Trigonal CdZn5S3Se3 from first principles

The starting structure is that of ZnS (F-43m), with 1/6 of the Zn replaced by Cd and 1/2 of the S replaced by Se in one ordered arrangement.

How was it computed?
GPAW relaxed the cell in PBE, with GPAW's PBE PAW data sets, plane waves to 550 eV, Gaussian smearing of 0.02 eV. That geometry also served for the hybrid HSE06@PBE (GPAW). A copy was also relaxed with the machine-learned potential MACE-MPA-0.

Computing times, on virtual CPUs of a shared server
Method | k-points | One run
PBE (GPAW) | 8×8×1 | 2.7 min on 2 CPUs
GLLB-SC (GPAW) | 8×8×1 | 80 s on 2 CPUs
HSE06@PBE (GPAW) | 4×4×1 | 89 s on 4 CPUs
MACE-MPA-0 | n/a | under 1 s on 1 CPU
One run is the wall time to compute the 12-atom cell from scratch, at fixed geometry with those k-points, plus any analysis of its bands, orbitals and charges, which differs between methods.

The formation energy's elemental references include the S8 molecule.

What does the calculation predict?
Property | Method and value
Band gap (eV) | PBE gives 1.13, HSE06@PBE gives 2.11
Formation energy (eV/atom) | PBE gives −0.724, MACE-MPA-0 gives −0.726
Volume per atom (Å³) | PBE gives 22.75, MACE-MPA-0 gives 22.96
Bulk modulus (GPa) | MACE-MPA-0 gives 58

In PBE the gap is direct; the valence edge is mainly Se p; the conduction edge is mainly Zn s and S s.

What is known of its stability?
At 0 K, MACE-MPA-0 finds no imaginary vibration in a supercell of 48 atoms.

Where are the atoms?
data_CdZn5S3Se3
_symmetry_space_group_name_H-M 'P3m1'
_symmetry_Int_Tables_number 156
_cell_length_a 4.002
_cell_length_b 4.002
_cell_length_c 19.678
_cell_angle_alpha 90
_cell_angle_beta 90
_cell_angle_gamma 120
loop_
_atom_site_label
_atom_site_fract_x
_atom_site_fract_y
_atom_site_fract_z
S1 0 0 0.125
S2 0 0 0.619
S3 0.3333 0.6667 0.7994
Zn1 0 0 0.0053
Zn2 0.3333 0.6667 0.161
Zn3 0.6667 0.3333 0.3306
Zn4 0 0 0.4998
Zn5 0.6667 0.3333 0.8355
Se1 0.3333 0.6667 0.287
Se2 0.6667 0.3333 0.4563
Se3 0.6667 0.3333 0.9615
Cd1 0.3333 0.6667 0.6695